Relaxed structures: Al3Ni2

Shear strain was applied to Al3Ni2 between [1-100] and [11-20]. The strain is the decrease of the right angle between them, in hundredths of a radian. Only the atoms relaxed in the strained cells.

Al3Ni2 (P-3m1), +1.5% shear strain between [1-100] and [11-20], relaxed in r2SCAN (VASP):
{"group": "P-1", "cell": {"a": 3.977, "b": 4.003, "c": 4.861, "alpha": 90.0, "beta": 90.0, "gamma": 119.35}, "sites": [["Al", "1a", 0, 0, 0], ["Al", "2i", 0.3333, 0.6685, 0.3515], ["Ni", "2i", 0.3333, 0.6661, 0.8536]]}

Al3Ni2 (P-3m1), +1.5% shear strain between [1-100] and [11-20], relaxed in PBEsol (VASP):
{"group": "P-1", "cell": {"a": 3.977, "b": 4.003, "c": 4.861, "alpha": 90.0, "beta": 90.0, "gamma": 119.35}, "sites": [["Al", "1a", 0, 0, 0], ["Al", "2i", 0.3333, 0.6686, 0.3521], ["Ni", "2i", 0.3333, 0.6659, 0.8543]]}

Al3Ni2 (P-3m1), +3% shear strain between [1-100] and [11-20], relaxed in r2SCAN (VASP):
{"group": "P-1", "cell": {"a": 3.951, "b": 4.003, "c": 4.861, "alpha": 90.0, "beta": 90.0, "gamma": 118.71}, "sites": [["Al", "1a", 0, 0, 0], ["Al", "2i", 0.3334, 0.6702, 0.3516], ["Ni", "2i", 0.3333, 0.6655, 0.8535]]}

Al3Ni2 (P-3m1), +3% shear strain between [1-100] and [11-20], relaxed in PBEsol (VASP):
{"group": "P-1", "cell": {"a": 3.951, "b": 4.004, "c": 4.861, "alpha": 90.0, "beta": 90.0, "gamma": 118.71}, "sites": [["Al", "1a", 0, 0, 0], ["Al", "2i", 0.3334, 0.6705, 0.3522], ["Ni", "2i", 0.3333, 0.6652, 0.8543]]}

Al3Ni2 (P-3m1), +4.5% shear strain between [1-100] and [11-20], relaxed in r2SCAN (VASP):
{"group": "P-1", "cell": {"a": 3.925, "b": 4.004, "c": 4.861, "alpha": 90.0, "beta": 90.0, "gamma": 118.05}, "sites": [["Al", "1a", 0, 0, 0], ["Al", "2i", 0.3334, 0.672, 0.3518], ["Ni", "2i", 0.3333, 0.6648, 0.8534]]}

Al3Ni2 (P-3m1), +4.5% shear strain between [1-100] and [11-20], relaxed in PBEsol (VASP):
{"group": "P-1", "cell": {"a": 3.925, "b": 4.004, "c": 4.861, "alpha": 90.0, "beta": 90.0, "gamma": 118.05}, "sites": [["Al", "1a", 0, 0, 0], ["Al", "2i", 0.3334, 0.6724, 0.3524], ["Ni", "2i", 0.3333, 0.6644, 0.8542]]}
